Relaxed structures: BiSbSeTe2

Sheets with different numbers of (100) layers were taken from layered BiSbSeTe2, stacked as in the bulk. Indices refer to the conventional cell of the ordered crystal (C2/m). On the hexagonal axes of the simpler crystal in which Sb and Bi aren't told apart, (100) is of the type {0001}. Each sheet stands free in vacuum, and its atoms and in-plane lattice relaxed.

BiSbSeTe2 (C2/m), relaxed in r2SCAN+D3(BJ) (VASP):
{"group": "C2/m", "cell": {"a": 20.581, "b": 4.248, "c": 7.372, "beta": 96.88}, "sites": [["Bi", "4i", 0.1636, 0, 0.0542], ["Sb", "4i", 0.1584, 0.5, 0.5562], ["Se", "4i", 0.2489, 0, 0.7479], ["Te", "4i", 0.0752, 0.5, 0.8527], ["Te", "4i", 0.0763, 0, 0.3657]]}

BiSbSeTe2 (C2/m), relaxed in LDA (SIESTA):
{"group": "C2/m", "cell": {"a": 19.69, "b": 4.258, "c": 7.377, "beta": 97.21}, "sites": [["Bi", "4i", 0.1595, 0, 0.0527], ["Sb", "4i", 0.1562, 0.5, 0.5534], ["Se", "4i", 0.2492, 0, 0.7456], ["Te", "4i", 0.0676, 0.5, 0.8508], ["Te", "4i", 0.0691, 0, 0.3614]]}

A sheet of BiSbSeTe2 (C2/m), 1 layer, relaxed in r2SCAN+D3(BJ) (VASP):
10
Lattice="7.3544 0 0 0 4.234 0 0 0 20.1491" pbc="T T F"
Te 2.507 0 6.497
Te 6.084 2.117 6.493
Sb 3.708 2.117 8.18
Bi 7.352 0 8.303
Se 4.893 0 10.045
Se 1.233 2.117 10.105
Bi 6.129 2.117 11.846
Sb 2.418 0 11.969
Te 0.043 0 13.656
Te 3.62 2.117 13.652

A sheet of BiSbSeTe2 (C2/m), 1 layer, relaxed in LDA (SIESTA):
10
Lattice="7.3077 0 0 0 4.2119 0 0 0 20.1491" pbc="T T F"
Te 2.484 0 6.505
Te 6.041 2.106 6.491
Sb 3.668 2.106 8.225
Bi 7.306 0 8.281
Se 4.844 0 10.056
Se 1.243 2.106 10.093
Sb 2.419 0 11.924
Bi 6.089 2.106 11.868
Te 3.603 2.106 13.644
Te 0.046 0 13.659

A sheet of BiSbSeTe2 (C2/m), 2 layers, relaxed in r2SCAN+D3(BJ) (VASP):
20
Lattice="7.3614 0 0 0 4.2388 0 0 0 29.9821" pbc="T T F"
Te 2.503 0 6.291
Te 6.081 2.119 6.287
Sb 3.701 2.119 7.973
Bi 7.352 0 8.091
Se 4.892 0 9.836
Se 1.23 2.119 9.89
Bi 6.13 2.119 11.629
Sb 2.418 0 11.745
Te 0.035 0 13.446
Te 3.624 2.119 13.427
Te 4.868 0 16.536
Te 1.278 2.119 16.555
Sb 2.485 0 18.237
Bi 6.134 2.119 18.353
Se 0.011 0 20.146
Se 3.673 2.119 20.093
Bi 4.912 0 21.891
Sb 1.201 2.119 22.01
Te 2.399 0 23.691
Te 6.183 2.119 23.695

A sheet of BiSbSeTe2 (C2/m), 2 layers, relaxed in LDA (SIESTA):
20
Lattice="7.3388 0 0 0 4.2307 0 0 0 29.9821" pbc="T T F"
Te 2.49 0 6.514
Te 6.06 2.115 6.501
Sb 3.674 2.115 8.224
Bi 7.331 0 8.278
Se 4.859 0 10.05
Se 1.247 2.115 10.085
Bi 6.113 2.115 11.843
Sb 2.426 0 11.909
Te 3.627 2.115 13.625
Te 0.031 0 13.654
Te 4.857 0 16.328
Te 1.26 2.115 16.357
Sb 2.461 0 18.073
Bi 6.114 2.115 18.139
Se 0.029 0 19.932
Se 3.641 2.115 19.897
Bi 4.895 0 21.704
Sb 1.213 2.115 21.758
Te 2.397 0 23.468
Te 6.167 2.115 23.481
